Relaxed structures: TlHF2

In TlHF2, every Tl atom was replaced by Li, Na or K. Each began in the structure of TlHF2, and the atoms and the lattice relaxed within its symmetry.

TlHF2 (R-3m), relaxed in LDA (GPAW):
{"group": "R-3m", "cell": {"a": 4.07, "c": 14.665}, "sites": [["F", "6c", 0, 0, 0.4222], ["H", "3b", 0, 0, 0.5], ["Tl", "3a", 0, 0, 0]]}

TlHF2 (R-3m), relaxed in N12 (VASP):
{"group": "R-3m", "cell": {"a": 4.286, "c": 14.776}, "sites": [["F", "6c", 0, 0, 0.4236], ["H", "3b", 0, 0, 0.5], ["Tl", "3a", 0, 0, 0]]}

TlHF2 (started in R-3m), relaxed in LC-ωPBE (VASP):
{"group": "C2/m", "cell": {"a": 7.579, "b": 4.363, "c": 5.557, "beta": 117.04}, "sites": [["F", "4i", 0.0772, 0.5, 0.7301], ["H", "2d", 0, 0.5, 0.5], ["Tl", "2a", 0, 0, 0]]}

TlHF2 (started in R-3m), relaxed in HSE06 (VASP):
{"group": "C2/m", "cell": {"a": 7.553, "b": 4.357, "c": 5.53, "beta": 117.04}, "sites": [["F", "4i", 0.0773, 0.5, 0.7306], ["H", "2d", 0, 0.5, 0.5], ["Tl", "2a", 0, 0, 0]]}

LiHF2 (R-3m), relaxed in PBEsol (Quantum ESPRESSO):
{"group": "R-3m", "cell": {"a": 2.986, "c": 13.157}, "sites": [["F", "6c", 0, 0, 0.4131], ["H", "3b", 0, 0, 0.5], ["Li", "3a", 0, 0, 0]]}

LiHF2 (started in R-3m), relaxed in LDA (GPAW):
{"group": "C2/m", "cell": {"a": 5.014, "b": 2.895, "c": 4.658, "beta": 110.97}, "sites": [["F", "4i", 0.0874, 0.5, 0.7614], ["H", "2d", 0, 0.5, 0.5], ["Li", "2a", 0, 0, 0]]}

LiHF2 (started in R-3m), relaxed in N12 (VASP):
{"group": "C2/m", "cell": {"a": 5.127, "b": 2.96, "c": 4.671, "beta": 111.52}, "sites": [["F", "4i", 0.086, 0.5, 0.7589], ["H", "2d", 0, 0.5, 0.5], ["Li", "2a", 0, 0, 0]]}

LiHF2 (started in R-3m), relaxed in LC-ωPBE (VASP):
{"group": "C2/m", "cell": {"a": 5.182, "b": 2.992, "c": 4.722, "beta": 111.53}, "sites": [["F", "4i", 0.0858, 0.5, 0.7584], ["H", "2d", 0, 0.5, 0.5], ["Li", "2a", 0, 0, 0]]}

NaHF2 (R-3m), relaxed in PBEsol (Quantum ESPRESSO):
{"group": "R-3m", "cell": {"a": 3.488, "c": 13.775}, "sites": [["F", "6c", 0, 0, 0.417], ["H", "3b", 0, 0, 0.5], ["Na", "3a", 0, 0, 0]]}

NaHF2 (started in R-3m), relaxed in LDA (GPAW):
{"group": "C2/m", "cell": {"a": 5.763, "b": 3.328, "c": 4.922, "beta": 112.96}, "sites": [["F", "4i", 0.0837, 0.5, 0.751], ["H", "2d", 0, 0.5, 0.5], ["Na", "2a", 0, 0, 0]]}

NaHF2 (R-3m), relaxed in N12 (VASP):
{"group": "R-3m", "cell": {"a": 3.442, "c": 13.682}, "sites": [["F", "6c", 0, 0, 0.4177], ["H", "3b", 0, 0, 0.5], ["Na", "3a", 0, 0, 0]]}

NaHF2 (started in R-3m), relaxed in LC-ωPBE (VASP):
{"group": "C2/m", "cell": {"a": 6.032, "b": 3.479, "c": 5.026, "beta": 113.47}, "sites": [["F", "4i", 0.0827, 0.5, 0.7464], ["H", "2d", 0, 0.5, 0.5], ["Na", "2a", 0, 0, 0]]}

NaHF2 (started in R-3m), relaxed in HSE06 (VASP):
{"group": "C2/m", "cell": {"a": 6.011, "b": 3.476, "c": 5.005, "beta": 113.5}, "sites": [["F", "4i", 0.0826, 0.5, 0.7469], ["H", "2d", 0, 0.5, 0.5], ["Na", "2a", 0, 0, 0]]}

KHF2 (R-3m), relaxed in PBEsol (Quantum ESPRESSO):
{"group": "R-3m", "cell": {"a": 4.035, "c": 14.383}, "sites": [["F", "6c", 0, 0, 0.4204], ["H", "3b", 0, 0, 0.5], ["K", "3a", 0, 0, 0]]}

KHF2 (started in R-3m), relaxed in LDA (GPAW):
{"group": "C2/m", "cell": {"a": 6.721, "b": 3.88, "c": 5.219, "beta": 115.44}, "sites": [["F", "4i", 0.0804, 0.5, 0.7415], ["H", "2d", 0, 0.5, 0.5], ["K", "2a", 0, 0, 0]]}

KHF2 (started in R-3m), relaxed in r2SCAN (VASP):
{"group": "C2/m", "cell": {"a": 6.993, "b": 4.037, "c": 5.331, "beta": 116.01}, "sites": [["F", "4i", 0.0789, 0.5, 0.7377], ["H", "2d", 0, 0.5, 0.5], ["K", "2a", 0, 0, 0]]}

KHF2 (started in R-3m), relaxed in HSE06 (VASP):
{"group": "C2/m", "cell": {"a": 7.073, "b": 4.086, "c": 5.373, "beta": 116.11}, "sites": [["F", "4i", 0.078, 0.5, 0.7351], ["H", "2d", 0, 0.5, 0.5], ["K", "2a", 0, 0, 0]]}

KHF2 (C2/m), held on the lattice of TlHF2, relaxed in PBEsol (Quantum ESPRESSO):
{"group": "C2/m", "cell": {"a": 7.329, "b": 4.231, "c": 5.513, "beta": 116.29}, "sites": [["F", "4i", 0.0777, 0.5, 0.7331], ["H", "2d", 0, 0.5, 0.5], ["K", "2a", 0, 0, 0]]}

KHF2 (C2/m), held on the lattice of TlHF2, relaxed in LDA (GPAW):
{"group": "C2/m", "cell": {"a": 7.051, "b": 4.068, "c": 5.423, "beta": 115.65}, "sites": [["F", "4i", 0.0785, 0.5, 0.7352], ["H", "2d", 0, 0.5, 0.5], ["K", "2a", 0, 0, 0]]}

KHF2 (C2/m), held on the lattice of TlHF2, relaxed in N12 (VASP):
{"group": "C2/m", "cell": {"a": 7.424, "b": 4.285, "c": 5.511, "beta": 116.65}, "sites": [["F", "4i", 0.077, 0.5, 0.7305], ["H", "2d", 0, 0.5, 0.5], ["K", "2a", 0, 0, 0]]}

KHF2 (C2/m), held on the lattice of TlHF2, relaxed in r2SCAN (VASP):
{"group": "C2/m", "cell": {"a": 7.369, "b": 4.258, "c": 5.49, "beta": 116.56}, "sites": [["F", "4i", 0.0779, 0.5, 0.7336], ["H", "2d", 0, 0.5, 0.5], ["K", "2a", 0, 0, 0]]}

KHF2 (C2/m), held on the lattice of TlHF2, relaxed in LC-ωPBE (VASP):
{"group": "C2/m", "cell": {"a": 7.578, "b": 4.364, "c": 5.558, "beta": 117.05}, "sites": [["F", "4i", 0.0772, 0.5, 0.7312], ["H", "2d", 0, 0.5, 0.5], ["K", "2a", 0, 0, 0]]}

KHF2 (C2/m), held on the lattice of TlHF2, relaxed in HSE06 (VASP):
{"group": "C2/m", "cell": {"a": 7.554, "b": 4.358, "c": 5.531, "beta": 117.07}, "sites": [["F", "4i", 0.0775, 0.5, 0.7318], ["H", "2d", 0, 0.5, 0.5], ["K", "2a", 0, 0, 0]]}
